Relaxed structures: NiFe

Biaxial strain was applied to NiFe in the (110) plane. Positive strain is tensile. Indices refer to the conventional cell of the ordered crystal (P4/nmm). On the cubic axes of the simpler crystal in which Fe and Ni aren't told apart, (110) is of the type {100}. The atoms and the rest of the lattice relaxed, so that the only stress is the imposed one.

NiFe (P4/nmm), -2% biaxial strain in the (110) plane, spin-polarized, relaxed in PBE (Quantum ESPRESSO) (doubtful):
{"group": "Cmme", "cell": {"a": 3.459, "b": 3.637, "c": 7.127}, "sites": [["Fe", "4g", 0, 0.25, 0.8683], ["Ni", "4g", 0, 0.25, 0.3776]]}

NiFe (P4/nmm), -1% biaxial strain in the (110) plane, spin-polarized, relaxed in PBE (Quantum ESPRESSO) (doubtful):
{"group": "Cmme", "cell": {"a": 3.495, "b": 3.585, "c": 7.2}, "sites": [["Fe", "4g", 0, 0.25, 0.8683], ["Ni", "4g", 0, 0.25, 0.3777]]}

NiFe (P4/nmm), +1% biaxial strain in the (110) plane, spin-polarized, relaxed in PBE (Quantum ESPRESSO):
{"group": "Cmme", "cell": {"a": 3.476, "b": 3.565, "c": 7.345}, "sites": [["Fe", "4g", 0, 0.25, 0.8684], ["Ni", "4g", 0, 0.25, 0.378]]}

NiFe (P4/nmm), +2% biaxial strain in the (110) plane, spin-polarized, relaxed in PBE (Quantum ESPRESSO):
{"group": "Cmme", "cell": {"a": 3.42, "b": 3.6, "c": 7.418}, "sites": [["Fe", "4g", 0, 0.25, 0.8687], ["Ni", "4g", 0, 0.25, 0.3781]]}

NiFe (P4/nmm), +2% biaxial strain in the (110) plane, other dimensions held, spin-polarized, relaxed in PBE (Quantum ESPRESSO):
{"group": "Cmme", "cell": {"a": 3.53, "b": 3.6, "c": 7.418}, "sites": [["Fe", "4g", 0, 0.25, 0.8682], ["Ni", "4g", 0, 0.25, 0.3782]]}
